Relaxed structures: BiAlO3

In BiAlO3, one Al atom in 8 was replaced by Ga, Ge or In. All runs used one cell of 40 atoms, in which the atoms and the lattice relaxed.

BiAlO3 (R3c), relaxed in AM05 (VASP):
{"group": "R3c", "cell": {"a": 5.366, "c": 13.287}, "sites": [["Al", "6a", 0, 0, 0.2211], ["Bi", "6a", 0, 0, 0.4942], ["O", "18b", 0.127, 0.344, 0.2937]]}

BiAlO3 (R3c), relaxed in OFR2 (VASP):
{"group": "R3c", "cell": {"a": 5.366, "c": 13.282}, "sites": [["Al", "6a", 0, 0, 0.2786], ["Bi", "6a", 0, 0, 0.0056], ["O", "18b", 0.0109, 0.4605, 0.0398]]}

BiAlO3 (R3c), relaxed in r2SCAN+D3(BJ)-ATM+SOC (our DFT code):
{"group": "R3c", "cell": {"a": 5.366, "c": 13.349}, "sites": [["Al", "6a", 0, 0, 0.2215], ["Bi", "6a", 0, 0, 0.4986], ["O", "18b", 0.1411, 0.3448, 0.2921]]}

BiAlO3 (R3c), relaxed in LDA (CP2K):
{"group": "R3c", "cell": {"a": 5.333, "c": 13.178}, "sites": [["Al", "6a", 0, 0, 0.2211], ["Bi", "6a", 0, 0, 0.493], ["O", "18b", 0.1299, 0.3433, 0.2941]]}

Ga substituting for Al in BiAlO3 (R3c), 1 in 8, relaxed in r2SCAN (our DFT code):
{"group": "R3", "cell": {"a": 10.786, "c": 13.404}, "sites": [["Al", "3a", 0, 0, 0.2784], ["Al", "9b", 0.0003, 0.5001, 0.2783], ["Al", "9b", 0.1666, 0.3336, 0.1116], ["Bi", "3a", 0, 0, 0.0022], ["Bi", "3a", 0, 0, 0.5018], ["Bi", "9b", 0.0013, 0.5011, 0.0019], ["Bi", "9b", 0.1674, 0.8316, 0.8356], ["Ga", "3a", 0, 0, 0.7766], ["O", "9b", 0.0657, 0.8884, 0.7063], ["O", "9b", 0.0661, 0.3931, 0.7091], ["O", "9b", 0.0664, 0.6717, 0.2066], ["O", "9b", 0.068, 0.1719, 0.2076], ["O", "9b", 0.1057, 0.6707, 0.707], ["O", "9b", 0.1066, 0.433, 0.2088], ["O", "9b", 0.1609, 0.0978, 0.3742], ["O", "9b", 0.163, 0.0581, 0.8763]]}

Ga substituting for Al in BiAlO3 (R3c), 1 in 8, relaxed in PBEsol (our DFT code):
{"group": "R3", "cell": {"a": 10.767, "c": 13.313}, "sites": [["Al", "3a", 0, 0, 0.2784], ["Al", "9b", 0.0002, 0.5, 0.2787], ["Al", "9b", 0.1665, 0.3335, 0.1118], ["Bi", "3a", 0, 0, 0.006], ["Bi", "3a", 0, 0, 0.5052], ["Bi", "9b", 0.0022, 0.5014, 0.0055], ["Bi", "9b", 0.1669, 0.8311, 0.8394], ["Ga", "3a", 0, 0, 0.777], ["O", "9b", 0.0605, 0.8833, 0.7056], ["O", "9b", 0.0619, 0.3884, 0.7083], ["O", "9b", 0.0624, 0.6706, 0.2046], ["O", "9b", 0.065, 0.1718, 0.2059], ["O", "9b", 0.1092, 0.6699, 0.7048], ["O", "9b", 0.1109, 0.4371, 0.2081], ["O", "9b", 0.1613, 0.1006, 0.3726], ["O", "9b", 0.1632, 0.0528, 0.8754]]}

Ga substituting for Al in BiAlO3 (R3c), 1 in 8, relaxed in OFR2 (VASP):
{"group": "R3", "cell": {"a": 10.772, "c": 13.326}, "sites": [["Al", "3a", 0, 0, 0.2783], ["Al", "9b", 0.0002, 0.5, 0.2785], ["Al", "9b", 0.1666, 0.3335, 0.1116], ["Bi", "3a", 0, 0, 0.0054], ["Bi", "3a", 0, 0, 0.5045], ["Bi", "9b", 0.0018, 0.5013, 0.0048], ["Bi", "9b", 0.1671, 0.8313, 0.8386], ["Ga", "3a", 0, 0, 0.777], ["O", "9b", 0.0614, 0.8842, 0.7059], ["O", "9b", 0.0625, 0.3891, 0.7084], ["O", "9b", 0.0629, 0.671, 0.2051], ["O", "9b", 0.0652, 0.1719, 0.2062], ["O", "9b", 0.1089, 0.6703, 0.7053], ["O", "9b", 0.1103, 0.4366, 0.2082], ["O", "9b", 0.1611, 0.1005, 0.3729], ["O", "9b", 0.163, 0.0535, 0.8756]]}

Ga substituting for Al in BiAlO3 (R3c), 1 in 8, relaxed in r2SCAN+D3(BJ)-ATM+SOC (our DFT code):
{"group": "R3", "cell": {"a": 10.773, "c": 13.395}, "sites": [["Al", "3a", 0, 0, 0.2786], ["Al", "9b", 0.0003, 0.5, 0.2784], ["Al", "9b", 0.1666, 0.3336, 0.1116], ["Bi", "3a", 0, 0, 0.0011], ["Bi", "3a", 0, 0, 0.5007], ["Bi", "9b", 0.001, 0.5012, 0.0008], ["Bi", "9b", 0.1674, 0.8315, 0.8345], ["Ga", "3a", 0, 0, 0.7765], ["O", "9b", 0.0687, 0.8912, 0.7066], ["O", "9b", 0.069, 0.396, 0.7094], ["O", "9b", 0.0693, 0.6719, 0.207], ["O", "9b", 0.0709, 0.1721, 0.208], ["O", "9b", 0.103, 0.6709, 0.7074], ["O", "9b", 0.1038, 0.4301, 0.2091], ["O", "9b", 0.1608, 0.095, 0.3746], ["O", "9b", 0.1628, 0.0609, 0.8767]]}

Ga substituting for Al in BiAlO3 (R3c), 1 in 8, relaxed in HSE06 (our DFT code):
{"group": "R3", "cell": {"a": 10.774, "c": 13.433}, "sites": [["Al", "3a", 0, 0, 0.2784], ["Al", "9b", 0.0003, 0.4999, 0.2782], ["Al", "9b", 0.1666, 0.3336, 0.1114], ["Bi", "3a", 0, 0, 0.4994], ["Bi", "3a", 0, 0, 0.9998], ["Bi", "9b", 0.0012, 0.5014, 0.9995], ["Bi", "9b", 0.1675, 0.8313, 0.8332], ["Ga", "3a", 0, 0, 0.7764], ["O", "9b", 0.0679, 0.8901, 0.7071], ["O", "9b", 0.0681, 0.395, 0.7099], ["O", "9b", 0.0684, 0.672, 0.2075], ["O", "9b", 0.07, 0.1722, 0.2085], ["O", "9b", 0.104, 0.671, 0.7079], ["O", "9b", 0.105, 0.431, 0.2095], ["O", "9b", 0.1605, 0.0959, 0.375], ["O", "9b", 0.1626, 0.0599, 0.8772]]}

Ga substituting for Al in BiAlO3 (R3c), 1 in 8, relaxed in LDA (CP2K):
{"group": "R3", "cell": {"a": 10.712, "c": 13.23}, "sites": [["Al", "3a", 0, 0, 0.2785], ["Al", "9b", 0.0002, 0.4999, 0.2787], ["Al", "9b", 0.1664, 0.3335, 0.1119], ["Bi", "3a", 0, 0, 0.0065], ["Bi", "3a", 0, 0, 0.5059], ["Bi", "9b", 0.0023, 0.5015, 0.0061], ["Bi", "9b", 0.1668, 0.8308, 0.84], ["Ga", "3a", 0, 0, 0.7769], ["O", "9b", 0.0623, 0.8849, 0.7052], ["O", "9b", 0.0636, 0.3903, 0.7082], ["O", "9b", 0.0639, 0.6703, 0.2043], ["O", "9b", 0.0668, 0.1715, 0.2058], ["O", "9b", 0.1073, 0.6695, 0.7045], ["O", "9b", 0.109, 0.4354, 0.208], ["O", "9b", 0.1616, 0.0987, 0.3724], ["O", "9b", 0.1638, 0.0547, 0.8752]]}

Ge substituting for Al in BiAlO3 (R3c), 1 in 8, relaxed in r2SCAN (our DFT code):
{"group": "R3", "cell": {"a": 10.768, "c": 13.378}, "sites": [["Al", "3a", 0, 0, 0.2794], ["Al", "9b", 0.167, 0.3346, 0.111], ["Al", "9b", 0.1671, 0.3345, 0.6107], ["Bi", "3a", 0, 0, 0.0075], ["Bi", "3a", 0, 0, 0.5031], ["Bi", "9b", 0.0014, 0.5002, 0.0026], ["Bi", "9b", 0.17, 0.8285, 0.8375], ["Ge", "3a", 0, 0, 0.7804], ["O", "9b", 0.0702, 0.9004, 0.7089], ["O", "9b", 0.0733, 0.6714, 0.2071], ["O", "9b", 0.0743, 0.1713, 0.2062], ["O", "9b", 0.0745, 0.4012, 0.7072], ["O", "9b", 0.0984, 0.4263, 0.2078], ["O", "9b", 0.0991, 0.6723, 0.7065], ["O", "9b", 0.159, 0.0641, 0.8741], ["O", "9b", 0.1614, 0.0919, 0.3731]]}

Ge substituting for Al in BiAlO3 (R3c), 1 in 8, relaxed in PBEsol (our DFT code):
{"group": "R3", "cell": {"a": 10.747, "c": 13.28}, "sites": [["Al", "3a", 0, 0, 0.2793], ["Al", "9b", 0.1668, 0.3344, 0.1114], ["Al", "9b", 0.1668, 0.3341, 0.6113], ["Bi", "3a", 0, 0, 0.0121], ["Bi", "3a", 0, 0, 0.5071], ["Bi", "9b", 0.0029, 0.5003, 0.0067], ["Bi", "9b", 0.1686, 0.8276, 0.8417], ["Ge", "3a", 0, 0, 0.7806], ["O", "9b", 0.0625, 0.8928, 0.7074], ["O", "9b", 0.0672, 0.6704, 0.205], ["O", "9b", 0.0682, 0.3945, 0.7063], ["O", "9b", 0.0697, 0.1709, 0.2043], ["O", "9b", 0.1044, 0.6715, 0.7045], ["O", "9b", 0.1046, 0.4323, 0.2069], ["O", "9b", 0.1594, 0.0562, 0.873], ["O", "9b", 0.162, 0.0963, 0.3712]]}

Ge substituting for Al in BiAlO3 (R3c), 1 in 8, relaxed in OFR2 (VASP):
{"group": "R3", "cell": {"a": 10.754, "c": 13.295}, "sites": [["Al", "3a", 0, 0, 0.2793], ["Al", "9b", 0.1667, 0.3344, 0.1112], ["Al", "9b", 0.1668, 0.3341, 0.6111], ["Bi", "3a", 0, 0, 0.0111], ["Bi", "3a", 0, 0, 0.5064], ["Bi", "9b", 0.0027, 0.5003, 0.0059], ["Bi", "9b", 0.1687, 0.8276, 0.8409], ["Ge", "3a", 0, 0, 0.7803], ["O", "9b", 0.063, 0.8929, 0.7077], ["O", "9b", 0.0673, 0.6707, 0.2055], ["O", "9b", 0.0683, 0.3947, 0.7065], ["O", "9b", 0.0695, 0.171, 0.2047], ["O", "9b", 0.1046, 0.4322, 0.2071], ["O", "9b", 0.1046, 0.6717, 0.705], ["O", "9b", 0.1593, 0.0565, 0.8734], ["O", "9b", 0.1619, 0.0966, 0.3717]]}

Ge substituting for Al in BiAlO3 (R3c), 1 in 8, relaxed in r2SCAN+D3(BJ)-ATM+SOC (our DFT code):
{"group": "R3", "cell": {"a": 10.751, "c": 13.349}, "sites": [["Al", "3a", 0, 0, 0.2796], ["Al", "9b", 0.1671, 0.3345, 0.6109], ["Al", "9b", 0.1672, 0.3346, 0.1112], ["Bi", "3a", 0, 0, 0.0077], ["Bi", "3a", 0, 0, 0.5029], ["Bi", "9b", 0.0013, 0.5005, 0.0023], ["Bi", "9b", 0.1704, 0.8292, 0.8372], ["Ge", "3a", 0, 0, 0.7806], ["O", "9b", 0.0726, 0.9027, 0.7088], ["O", "9b", 0.0755, 0.6715, 0.2072], ["O", "9b", 0.0762, 0.1713, 0.2062], ["O", "9b", 0.0764, 0.4032, 0.7073], ["O", "9b", 0.0963, 0.4241, 0.2079], ["O", "9b", 0.097, 0.6724, 0.7066], ["O", "9b", 0.1593, 0.0665, 0.8739], ["O", "9b", 0.1614, 0.09, 0.3731]]}

Ge substituting for Al in BiAlO3 (R3c), 1 in 8, relaxed in HSE06 (our DFT code):
{"group": "R3", "cell": {"a": 10.752, "c": 13.401}, "sites": [["Al", "3a", 0, 0, 0.2793], ["Al", "9b", 0.167, 0.3346, 0.1109], ["Al", "9b", 0.1672, 0.3346, 0.6106], ["Bi", "3a", 0, 0, 0.0049], ["Bi", "3a", 0, 0, 0.5007], ["Bi", "9b", 0.0006, 0.4999, 0.0003], ["Bi", "9b", 0.1704, 0.8281, 0.8354], ["Ge", "3a", 0, 0, 0.7804], ["O", "9b", 0.0754, 0.9052, 0.7098], ["O", "9b", 0.0777, 0.6719, 0.208], ["O", "9b", 0.0785, 0.1716, 0.2069], ["O", "9b", 0.079, 0.4055, 0.7079], ["O", "9b", 0.0942, 0.4218, 0.2084], ["O", "9b", 0.0951, 0.6726, 0.7074], ["O", "9b", 0.1586, 0.0692, 0.875], ["O", "9b", 0.161, 0.0877, 0.3739]]}

Ge substituting for Al in BiAlO3 (R3c), 1 in 8, relaxed in LDA (CP2K):
{"group": "R3", "cell": {"a": 10.681, "c": 13.194}, "sites": [["Al", "3a", 0, 0, 0.2793], ["Al", "9b", 0.1667, 0.3343, 0.1116], ["Al", "9b", 0.1668, 0.3342, 0.6114], ["Bi", "3a", 0, 0, 0.0125], ["Bi", "3a", 0, 0, 0.508], ["Bi", "9b", 0.0033, 0.5008, 0.0076], ["Bi", "9b", 0.1683, 0.8277, 0.8425], ["Ge", "3a", 0, 0, 0.7802], ["O", "9b", 0.0639, 0.8948, 0.7075], ["O", "9b", 0.0695, 0.6696, 0.2044], ["O", "9b", 0.0706, 0.3969, 0.7063], ["O", "9b", 0.0727, 0.1706, 0.204], ["O", "9b", 0.1016, 0.6709, 0.7037], ["O", "9b", 0.1021, 0.4297, 0.2071], ["O", "9b", 0.1594, 0.0578, 0.8726], ["O", "9b", 0.1624, 0.0931, 0.371]]}

In substituting for Al in BiAlO3 (R3c), 1 in 8, relaxed in r2SCAN (our DFT code):
{"group": "R3", "cell": {"a": 10.893, "c": 13.555}, "sites": [["Al", "3a", 0, 0, 0.2793], ["Al", "9b", 0.0004, 0.5, 0.2771], ["Al", "9b", 0.1665, 0.3349, 0.1109], ["Bi", "3a", 0, 0, 0.0034], ["Bi", "3a", 0, 0, 0.4996], ["Bi", "9b", 0.0035, 0.5026, 0.9992], ["Bi", "9b", 0.1694, 0.8262, 0.8334], ["In", "3a", 0, 0, 0.7748], ["O", "9b", 0.063, 0.3901, 0.7123], ["O", "9b", 0.0645, 0.6717, 0.2051], ["O", "9b", 0.0651, 0.8749, 0.7032], ["O", "9b", 0.068, 0.1707, 0.2086], ["O", "9b", 0.1089, 0.6667, 0.7075], ["O", "9b", 0.1101, 0.4343, 0.2107], ["O", "9b", 0.1601, 0.0961, 0.3747], ["O", "9b", 0.1669, 0.0536, 0.8811]]}

In substituting for Al in BiAlO3 (R3c), 1 in 8, relaxed in PBEsol (our DFT code):
{"group": "R3", "cell": {"a": 10.867, "c": 13.444}, "sites": [["Al", "3a", 0, 0, 0.2784], ["Al", "9b", 0.1662, 0.3344, 0.1113], ["Al", "9b", 0.1666, 0.3335, 0.6112], ["Bi", "3a", 0, 0, 0.0074], ["Bi", "3a", 0, 0, 0.5026], ["Bi", "9b", 0.0058, 0.5032, 0.0032], ["Bi", "9b", 0.1678, 0.8256, 0.8377], ["In", "3a", 0, 0, 0.7749], ["O", "9b", 0.001, 0.7793, 0.0374], ["O", "9b", 0.0588, 0.3842, 0.712], ["O", "9b", 0.0588, 0.8686, 0.7037], ["O", "9b", 0.0606, 0.6694, 0.2022], ["O", "9b", 0.0668, 0.1708, 0.2061], ["O", "9b", 0.1147, 0.4381, 0.211], ["O", "9b", 0.1608, 0.0968, 0.3726], ["O", "9b", 0.167, 0.0463, 0.8803]]}

In substituting for Al in BiAlO3 (R3c), 1 in 8, relaxed in AM05 (VASP):
{"group": "R3", "cell": {"a": 10.876, "c": 13.474}, "sites": [["Al", "3a", 0, 0, 0.2786], ["Al", "9b", 0.1661, 0.3344, 0.1114], ["Al", "9b", 0.1664, 0.3335, 0.6115], ["Bi", "3a", 0, 0, 0.0067], ["Bi", "3a", 0, 0, 0.5019], ["Bi", "9b", 0.0055, 0.5034, 0.0024], ["Bi", "9b", 0.1679, 0.8254, 0.837], ["In", "3a", 0, 0, 0.7751], ["O", "9b", 0.0009, 0.7789, 0.0377], ["O", "9b", 0.0592, 0.3846, 0.712], ["O", "9b", 0.0592, 0.8691, 0.7037], ["O", "9b", 0.0609, 0.6695, 0.2025], ["O", "9b", 0.067, 0.1709, 0.2062], ["O", "9b", 0.1144, 0.4378, 0.211], ["O", "9b", 0.1608, 0.0967, 0.3727], ["O", "9b", 0.1669, 0.0466, 0.8806]]}

In substituting for Al in BiAlO3 (R3c), 1 in 8, relaxed in OFR2 (VASP):
{"group": "R3", "cell": {"a": 10.874, "c": 13.455}, "sites": [["Al", "3a", 0, 0, 0.2785], ["Al", "9b", 0.1662, 0.3343, 0.1111], ["Al", "9b", 0.1664, 0.3336, 0.611], ["Bi", "3a", 0, 0, 0.0068], ["Bi", "3a", 0, 0, 0.5022], ["Bi", "9b", 0.0053, 0.5031, 0.0025], ["Bi", "9b", 0.1681, 0.8258, 0.8371], ["In", "3a", 0, 0, 0.7746], ["O", "9b", 0.0006, 0.7789, 0.038], ["O", "9b", 0.0594, 0.385, 0.7119], ["O", "9b", 0.06, 0.8695, 0.7036], ["O", "9b", 0.0609, 0.6698, 0.2028], ["O", "9b", 0.0668, 0.171, 0.2065], ["O", "9b", 0.1141, 0.4376, 0.2109], ["O", "9b", 0.1606, 0.0971, 0.3731], ["O", "9b", 0.1668, 0.0471, 0.8805]]}

In substituting for Al in BiAlO3 (R3c), 1 in 8, relaxed in r2SCAN+D3(BJ)-ATM+SOC (our DFT code):
{"group": "R3", "cell": {"a": 10.883, "c": 13.541}, "sites": [["Al", "3a", 0, 0, 0.2796], ["Al", "9b", 0.0002, 0.4998, 0.2772], ["Al", "9b", 0.1664, 0.335, 0.111], ["Bi", "3a", 0, 0, 0.0023], ["Bi", "3a", 0, 0, 0.4987], ["Bi", "9b", 0.0029, 0.5028, 0.9982], ["Bi", "9b", 0.1696, 0.826, 0.8325], ["In", "3a", 0, 0, 0.7746], ["O", "9b", 0.0659, 0.3929, 0.7124], ["O", "9b", 0.067, 0.6719, 0.2056], ["O", "9b", 0.0678, 0.8775, 0.7033], ["O", "9b", 0.0705, 0.1708, 0.209], ["O", "9b", 0.1065, 0.6668, 0.7079], ["O", "9b", 0.1074, 0.4315, 0.2108], ["O", "9b", 0.1599, 0.0937, 0.3751], ["O", "9b", 0.1665, 0.0561, 0.8814]]}

In substituting for Al in BiAlO3 (R3c), 1 in 8, relaxed in HSE06 (our DFT code):
{"group": "R3", "cell": {"a": 10.887, "c": 13.607}, "sites": [["Al", "3a", 0, 0, 0.2795], ["Al", "9b", 0.0007, 0.4996, 0.2769], ["Al", "9b", 0.1662, 0.3353, 0.1106], ["Bi", "3a", 0, 0, 0.0005], ["Bi", "3a", 0, 0, 0.4971], ["Bi", "9b", 0.0027, 0.5034, 0.9963], ["Bi", "9b", 0.1697, 0.8253, 0.8305], ["In", "3a", 0, 0, 0.7748], ["O", "9b", 0.0656, 0.3927, 0.7128], ["O", "9b", 0.0668, 0.6724, 0.2067], ["O", "9b", 0.0681, 0.8776, 0.7037], ["O", "9b", 0.0695, 0.1708, 0.2098], ["O", "9b", 0.1068, 0.6668, 0.7093], ["O", "9b", 0.1081, 0.432, 0.211], ["O", "9b", 0.1596, 0.0949, 0.3758], ["O", "9b", 0.1661, 0.0566, 0.8822]]}

In substituting for Al in BiAlO3 (R3c), 1 in 8, relaxed in LDA (CP2K):
{"group": "R3", "cell": {"a": 10.815, "c": 13.353}, "sites": [["Al", "3a", 0, 0, 0.2785], ["Al", "9b", 0.1662, 0.3343, 0.1114], ["Al", "9b", 0.1668, 0.3337, 0.6114], ["Bi", "3a", 0, 0, 0.0076], ["Bi", "3a", 0, 0, 0.5035], ["Bi", "9b", 0.0061, 0.5031, 0.0041], ["Bi", "9b", 0.1676, 0.8253, 0.8384], ["In", "3a", 0, 0, 0.7744], ["O", "9b", 0.0015, 0.7781, 0.0368], ["O", "9b", 0.0603, 0.386, 0.7119], ["O", "9b", 0.0604, 0.8698, 0.7032], ["O", "9b", 0.0617, 0.6688, 0.2016], ["O", "9b", 0.0687, 0.1707, 0.2059], ["O", "9b", 0.1131, 0.4365, 0.2111], ["O", "9b", 0.161, 0.0947, 0.3724], ["O", "9b", 0.1677, 0.0479, 0.88]]}
